Relaxed structures: AgCuCdSiTe4

The amount of Pb in AgCuCdSiTe4 was varied, by putting it in place of one Cu atom in cells of 64 and 40 atoms. In each cell the atoms and the lattice relaxed.

AgCuCdSiTe4 (I-4), relaxed in r2SCAN+rVV10:
{"group": "I-4", "cell": {"a": 6.232, "c": 12.017}, "sites": [["Ag", "2a", 0, 0, 0], ["Cd", "2d", 0, 0.5, 0.75], ["Cu", "2b", 0, 0, 0.5], ["Si", "2c", 0, 0.5, 0.25], ["Te", "8g", 0.2151, 0.7419, 0.3787]]}

Pb substituting for Cu in AgCuCdSiTe4 (I-4), 12.5% Pb, relaxed in r2SCAN:
{"group": "I-4", "cell": {"a": 12.612, "c": 24.499}, "sites": [["Ag", "2c", 0, 0.5, 0.25], ["Ag", "2d", 0, 0.5, 0.75], ["Ag", "4e", 0, 0, 0.2482], ["Ag", "8g", 0.2435, 0.2438, 0.9941], ["Cd", "8g", 0.0001, 0.2486, 0.8757], ["Cd", "8g", 0.0054, 0.2587, 0.3684], ["Cu", "2a", 0, 0, 0], ["Cu", "4f", 0, 0.5, 0.5], ["Cu", "8g", 0.2491, 0.7501, 0.7488], ["Pb", "2b", 0, 0, 0.5], ["Si", "8g", 0.0005, 0.2485, 0.1254], ["Si", "8g", 0.0027, 0.2576, 0.629], ["Te", "8g", 0.1051, 0.6282, 0.5618], ["Te", "8g", 0.1055, 0.6279, 0.0623], ["Te", "8g", 0.106, 0.1281, 0.0608], ["Te", "8g", 0.1176, 0.8566, 0.6899], ["Te", "8g", 0.118, 0.3543, 0.1916], ["Te", "8g", 0.122, 0.8577, 0.1887], ["Te", "8g", 0.1245, 0.3631, 0.6917], ["Te", "8g", 0.132, 0.1488, 0.5723]]}

Pb substituting for Cu in AgCuCdSiTe4 (I-4), 12.5% Pb, relaxed in PBEsol:
{"group": "I-4", "cell": {"a": 12.493, "c": 24.219}, "sites": [["Ag", "2c", 0, 0.5, 0.25], ["Ag", "2d", 0, 0.5, 0.75], ["Ag", "4e", 0, 0, 0.2484], ["Ag", "8g", 0.2439, 0.244, 0.9943], ["Cd", "8g", 0.0002, 0.2485, 0.8758], ["Cd", "8g", 0.0059, 0.2585, 0.3686], ["Cu", "2a", 0, 0, 0], ["Cu", "4f", 0, 0.5, 0.0001], ["Cu", "8g", 0.2494, 0.7498, 0.7488], ["Pb", "2b", 0, 0, 0.5], ["Si", "8g", 0.0006, 0.2484, 0.1255], ["Si", "8g", 0.0022, 0.2576, 0.629], ["Te", "8g", 0.1065, 0.6275, 0.0615], ["Te", "8g", 0.1065, 0.6276, 0.5609], ["Te", "8g", 0.1073, 0.1277, 0.0599], ["Te", "8g", 0.1184, 0.8577, 0.691], ["Te", "8g", 0.1187, 0.3555, 0.1923], ["Te", "8g", 0.1223, 0.8591, 0.1895], ["Te", "8g", 0.1251, 0.364, 0.6923], ["Te", "8g", 0.1338, 0.149, 0.5719]]}

Pb substituting for Cu in AgCuCdSiTe4 (I-4), 12.5% Pb, relaxed in r2SCAN+rVV10:
{"group": "I-4", "cell": {"a": 12.547, "c": 24.309}, "sites": [["Ag", "2c", 0, 0.5, 0.25], ["Ag", "2d", 0, 0.5, 0.75], ["Ag", "4e", 0, 0, 0.248], ["Ag", "8g", 0.2437, 0.2438, 0.9937], ["Cd", "8g", 0.0001, 0.2487, 0.876], ["Cd", "8g", 0.0057, 0.2589, 0.3681], ["Cu", "2a", 0, 0, 0], ["Cu", "4f", 0, 0.5, 0], ["Cu", "8g", 0.249, 0.75, 0.7486], ["Pb", "2b", 0, 0, 0.5], ["Si", "8g", 0.0007, 0.2484, 0.1254], ["Si", "8g", 0.0031, 0.2575, 0.6289], ["Te", "8g", 0.105, 0.6282, 0.5616], ["Te", "8g", 0.1055, 0.6275, 0.0622], ["Te", "8g", 0.1065, 0.1281, 0.0604], ["Te", "8g", 0.1174, 0.8569, 0.6901], ["Te", "8g", 0.1182, 0.3543, 0.192], ["Te", "8g", 0.1223, 0.8581, 0.1888], ["Te", "8g", 0.125, 0.3635, 0.6918], ["Te", "8g", 0.1332, 0.1486, 0.5722]]}

Pb substituting for Cu in AgCuCdSiTe4 (I-4), 12.5% Pb, relaxed in HSE06:
{"group": "I-4", "cell": {"a": 12.613, "c": 24.661}, "sites": [["Ag", "2c", 0, 0.5, 0.25], ["Ag", "2d", 0, 0.5, 0.75], ["Ag", "4e", 0, 0, 0.2484], ["Ag", "8g", 0.2443, 0.2445, 0.995], ["Cd", "8g", 0.0001, 0.2486, 0.8755], ["Cd", "8g", 0.0056, 0.2584, 0.3687], ["Cu", "2a", 0, 0, 0], ["Cu", "4f", 0, 0.5, 0.5001], ["Cu", "8g", 0.2496, 0.7498, 0.7491], ["Pb", "2b", 0, 0, 0.5], ["Si", "8g", 0.0005, 0.2487, 0.1254], ["Si", "8g", 0.0021, 0.2574, 0.629], ["Te", "8g", 0.1055, 0.6296, 0.5627], ["Te", "8g", 0.1057, 0.6293, 0.063], ["Te", "8g", 0.1062, 0.1294, 0.0617], ["Te", "8g", 0.117, 0.8564, 0.6893], ["Te", "8g", 0.117, 0.3547, 0.1905], ["Te", "8g", 0.1205, 0.8576, 0.1879], ["Te", "8g", 0.123, 0.363, 0.6908], ["Te", "8g", 0.1301, 0.1485, 0.5727]]}

Pb substituting for Cu in AgCuCdSiTe4 (I-4), 20% Pb, relaxed in r2SCAN:
{"group": "I-4", "cell": {"a": 14.121, "c": 12.365}, "sites": [["Ag", "2a", 0, 0, 0], ["Ag", "8g", 0.0955, 0.7024, 0.4884], ["Cd", "2d", 0, 0.5, 0.75], ["Cd", "8g", 0.0988, 0.2098, 0.2293], ["Cu", "8g", 0.1001, 0.6967, 0.9991], ["Pb", "2b", 0, 0, 0.5], ["Si", "2c", 0, 0.5, 0.25], ["Si", "8g", 0.1011, 0.2069, 0.7623], ["Te", "8g", 0.046, 0.8325, 0.6518], ["Te", "8g", 0.0487, 0.3421, 0.8875], ["Te", "8g", 0.0568, 0.3638, 0.3722], ["Te", "8g", 0.0693, 0.8458, 0.1149], ["Te", "8g", 0.2262, 0.2516, 0.6189]]}

Pb substituting for Cu in AgCuCdSiTe4 (I-4), 20% Pb, relaxed in PBEsol:
{"group": "I-4", "cell": {"a": 13.986, "c": 12.223}, "sites": [["Ag", "2a", 0, 0, 0], ["Ag", "8g", 0.0957, 0.702, 0.4884], ["Cd", "2d", 0, 0.5, 0.75], ["Cd", "8g", 0.0988, 0.2095, 0.2299], ["Cu", "8g", 0.1, 0.6968, 0.9991], ["Pb", "2b", 0, 0, 0.5], ["Si", "2c", 0, 0.5, 0.25], ["Si", "8g", 0.1016, 0.2069, 0.7623], ["Te", "8g", 0.0471, 0.8313, 0.6506], ["Te", "8g", 0.0487, 0.3431, 0.889], ["Te", "8g", 0.0569, 0.3627, 0.3738], ["Te", "8g", 0.0679, 0.8459, 0.1132], ["Te", "8g", 0.2277, 0.2517, 0.6172]]}

Pb substituting for Cu in AgCuCdSiTe4 (I-4), 20% Pb, relaxed in r2SCAN+rVV10:
{"group": "I-4", "cell": {"a": 14.037, "c": 12.278}, "sites": [["Ag", "2a", 0, 0, 0], ["Ag", "8g", 0.0943, 0.7048, 0.4885], ["Cd", "2d", 0, 0.5, 0.75], ["Cd", "8g", 0.0989, 0.2108, 0.2266], ["Cu", "8g", 0.0998, 0.6957, 0.9987], ["Pb", "2b", 0, 0, 0.5], ["Si", "2c", 0, 0.5, 0.25], ["Si", "8g", 0.1009, 0.2071, 0.7632], ["Te", "8g", 0.0471, 0.8333, 0.6536], ["Te", "8g", 0.0496, 0.3433, 0.8888], ["Te", "8g", 0.0569, 0.363, 0.3719], ["Te", "8g", 0.0695, 0.8455, 0.1134], ["Te", "8g", 0.2252, 0.2513, 0.6179]]}

Pb substituting for Cu in AgCuCdSiTe4 (I-4), 20% Pb, relaxed in HSE06:
{"group": "I-4", "cell": {"a": 14.112, "c": 12.453}, "sites": [["Ag", "2a", 0, 0, 0], ["Ag", "8g", 0.0958, 0.702, 0.4895], ["Cd", "2d", 0, 0.5, 0.75], ["Cd", "8g", 0.0986, 0.2094, 0.2314], ["Cu", "8g", 0.1001, 0.697, 0.9986], ["Pb", "2b", 0, 0, 0.5], ["Si", "2c", 0, 0.5, 0.25], ["Si", "8g", 0.1015, 0.2063, 0.7617], ["Te", "8g", 0.0446, 0.8327, 0.6515], ["Te", "8g", 0.0497, 0.3411, 0.885], ["Te", "8g", 0.0556, 0.3646, 0.3713], ["Te", "8g", 0.0694, 0.8466, 0.1169], ["Te", "8g", 0.2267, 0.2507, 0.6212]]}
